Relaxed structures: InGaAlN3

In InGaAlN3, every N atom was replaced by P, As or Sb. Each began in the structure of InGaAlN3, and the atoms and the lattice relaxed within its symmetry.

InGaAlP3 (Cm), relaxed in PBE (VASP):
{"group": "Cm", "cell": {"a": 14.793, "b": 3.987, "c": 9.558, "beta": 105.73}, "sites": [["Al", "2a", 0.2224, 0.5, 0.9521], ["Al", "2a", 0.4434, 0, 0.8983], ["Ga", "2a", 0.1095, 0, 0.2168], ["Ga", "2a", 0.3881, 0, 0.2688], ["In", "2a", 0.0522, 0, 0.6131], ["In", "2a", 0.2781, 0.5, 0.5543], ["P", "2a", 0.0962, 0.5, 0.0695], ["P", "2a", 0.1567, 0.5, 0.6967], ["P", "2a", 0.2628, 0, 0.385], ["P", "2a", 0.3169, 0, 0.0133], ["P", "2a", 0.4306, 0.5, 0.7572], ["P", "2a", 0.4831, 0.5, 0.3348]]}
